Relaxed structures: RuTeSe

In RuTeSe, one Se atom in 8 was replaced by P, As or Bi. All runs used one cell of 24 atoms, in which the atoms and the lattice relaxed.

P substituting for Se in RuTeSe (Pmn21), 1 in 8, relaxed in PBEsol:
24
Lattice="0 6.1684 5.0903 0 -6.1511 5.0692 7.6812 0.0087 5.0798" pbc="T T T"
Se 1.922 -2.376 3.637
Te 3.812 0.769 3.983
Te 0 0.731 4.058
Ru 0 -1.656 5.087
Ru 3.837 -1.592 5.061
Ru 0 4.558 5.067
P 0 -3.749 6.139
Se 3.816 -3.783 6.17
Se 0 2.381 6.197
Se 3.865 2.377 6.18
Te 5.782 -0.737 6.526
Te 1.899 5.423 6.536
Te 1.916 -0.761 6.553
Ru 1.793 -4.525 7.557
Ru 5.731 -4.549 7.583
Ru 1.95 1.611 7.594
Ru 5.888 1.635 7.567
Se 1.9 -2.353 8.707
Se 5.76 -2.368 8.717
Se 5.781 3.807 8.717
Te 0 0.842 9.147
Te 3.869 0.777 9.063
Ru 3.845 -1.583 10.141
Te 5.766 -0.752 11.633

As substituting for Se in RuTeSe (Pmn21), 1 in 8, relaxed in PBEsol:
24
Lattice="0 6.1704 5.0877 0 -6.1758 5.0943 7.7113 -0.0027 5.091" pbc="T T T"
Se 1.927 -2.381 3.646
Te 0 0.749 4.041
Te 3.855 0.752 4.002
Ru 0 -1.61 5.069
Ru 3.856 -1.61 5.077
Ru 0 4.553 5.07
As 0 -3.773 6.17
Se 3.845 -3.803 6.197
Se 0 2.373 6.204
Se 3.867 2.37 6.194
Te 5.798 -0.755 6.548
Te 1.913 5.418 6.544
Te 1.926 -0.771 6.555
Ru 1.871 -4.569 7.624
Ru 5.76 -4.577 7.609
Ru 1.951 1.596 7.605
Ru 5.84 1.604 7.62
Se 1.914 -2.382 8.732
Se 5.784 -2.384 8.737
Se 5.797 3.791 8.729
Te 3.856 0.749 9.093
Te 0 0.785 9.126
Ru 3.855 -1.613 10.168
Te 5.785 -0.774 11.646

Bi substituting for Se in RuTeSe (Pmn21), 1 in 8, relaxed in PBEsol:
24
Lattice="0 6.1862 5.0985 0 -6.2497 5.1761 7.7593 -0.0318 5.1373" pbc="T T T"
Se 1.937 -2.405 3.682
Te 0 0.798 4.031
Te 3.937 0.706 4.075
Ru 3.89 -1.66 5.138
Ru 0 -1.524 5.055
Ru 0 4.541 5.096
Se 3.878 2.356 6.247
Se 3.881 -3.862 6.286
Bi 0 -3.834 6.268
Se 0 2.365 6.252
Te 1.947 -0.794 6.585
Te 5.818 -0.803 6.626
Te 1.941 5.415 6.587
Ru 5.797 -4.657 7.696
Ru 1.962 1.561 7.657
Ru 2.022 -4.672 7.79
Ru 5.737 1.545 7.752
Se 1.942 -2.46 8.833
Se 5.822 -2.437 8.819
Se 5.818 3.758 8.794
Te 0 0.638 9.095
Te 3.822 0.674 9.212
Ru 3.87 -1.692 10.275
Te 5.812 -0.825 11.722
